Relaxed structures: In2Ga5P5As2

In In2Ga5P5As2, one As atom in 6 (site 2 of 2) was replaced by S or Ge. All runs used one cell of 42 atoms, in which the atoms and the lattice relaxed.

In2Ga5P5As2 (Cm), relaxed in PBE:
{"group": "Cm", "cell": {"a": 6.984, "b": 4.032, "c": 23.222, "beta": 95.76}, "sites": [["As", "2a", 0.1776, 0, 0.5327], ["As", "2a", 0.3216, 0, 0.9648], ["Ga", "2a", 0.0004, 0, 0.0012], ["Ga", "2a", 0.1417, 0, 0.4252], ["Ga", "2a", 0.2858, 0, 0.8574], ["Ga", "2a", 0.3563, 0.5, 0.5691], ["Ga", "2a", 0.4298, 0, 0.2895], ["In", "2a", 0.0711, 0.5, 0.7135], ["In", "2a", 0.2153, 0.5, 0.1457], ["P", "2a", 0.0347, 0, 0.104], ["P", "2a", 0.1084, 0.5, 0.8251], ["P", "2a", 0.2524, 0.5, 0.2572], ["P", "2a", 0.3906, 0.5, 0.6718], ["P", "2a", 0.4643, 0, 0.393]]}

S substituting for As (site 2 of 2) in In2Ga5P5As2 (Cm), 1 in 6, relaxed in PBE:
42
Lattice="-6.063 -3.5041 0.0005 -6.0599 3.4987 0.0009 2.0226 -1.1677 -23.0951" pbc="T T T"
As -6.058 -3.505 -22.257
As -8.078 -0.007 -22.256
S -4.035 -0.005 -22.293
Ga -8.078 -0.006 -19.765
Ga -4.034 -0.006 -19.758
Ga 0.004 -0.003 -19.766
P -8.079 -2.339 -19.066
P -4.039 -2.34 -19.067
P -6.055 1.161 -19.068
In -4.038 -2.331 -16.467
In -6.049 1.158 -16.468
In -2.022 1.16 -16.467
P -10.099 -1.169 -15.517
P -6.063 -1.175 -15.517
P -2.013 -1.173 -15.519
Ga -10.101 -1.171 -13.128
Ga -6.061 -1.171 -13.129
Ga -2.018 -1.17 -13.13
As -8.08 -0.004 -12.296
As -4.039 -0.003 -12.3
As 0.002 -0.001 -12.297
Ga -8.082 -0.003 -9.802
Ga -4.042 -0.001 -9.805
Ga -0.001 0 -9.803
P -4.043 -2.335 -9.083
P -6.062 1.165 -9.077
P -2.021 1.167 -9.083
Ga -4.042 -2.336 -6.695
Ga -6.061 1.165 -6.686
Ga -2.021 1.166 -6.695
P -10.1 -1.169 -5.953
P -6.062 -1.174 -5.953
P -2.025 -1.166 -5.951
In -10.097 -1.162 -3.389
In -6.067 -1.18 -3.389
In -2.038 -1.158 -3.387
P -8.071 0.009 -2.405
P -4.065 0.012 -2.404
P -0.005 -0.016 -2.406
Ga -6.058 -3.496 -0.051
Ga -8.086 -0.012 -0.051
Ga -4.026 -0.01 -0.05

Ge substituting for As (site 2 of 2) in In2Ga5P5As2 (Cm), 1 in 6, relaxed in PBE:
42
Lattice="-6.0413 -3.487 -0.0002 -6.0422 3.4885 -0.0005 2.0127 -1.162 -23.1814" pbc="T T T"
As -8.057 0.001 -22.364
As -0.001 0.001 -22.363
Ge -4.029 0.001 -22.328
Ga -8.057 0.002 -19.855
Ga -4.029 0.001 -19.879
Ga -0.001 0.001 -19.855
P -8.054 -2.322 -19.101
P -4.029 -2.327 -19.101
P -6.046 1.166 -19.101
In -8.05 -2.32 -16.531
In -4.029 -2.332 -16.531
In -6.05 1.168 -16.532
P -6.037 -1.158 -15.557
P -2.019 -1.159 -15.557
P -4.029 2.32 -15.557
Ga -6.041 -1.16 -13.188
Ga -2.016 -1.161 -13.188
Ga -4.029 2.324 -13.188
As -8.056 0.001 -12.345
As -4.028 0.001 -12.34
As -0.001 0.001 -12.345
Ga -6.041 -3.486 -9.863
Ga -8.056 0.001 -9.863
Ga -4.027 0 -9.86
P -4.028 -2.325 -9.114
P -6.042 1.163 -9.119
P -2.014 1.163 -9.114
Ga -4.028 -2.325 -6.723
Ga -6.042 1.163 -6.73
Ga -2.014 1.163 -6.723
P -6.041 -1.159 -5.977
P -2.012 -1.164 -5.977
P -4.03 2.324 -5.977
In -2.004 -1.168 -3.401
In -6.042 -1.149 -3.401
In -4.04 2.32 -3.401
P -6.042 -3.472 -2.419
P -8.069 -0.006 -2.42
P -4.016 -0.006 -2.419
Ga -8.029 0.018 -0.044
Ga -4.055 0.016 -0.043
Ga -6.043 3.457 -0.044
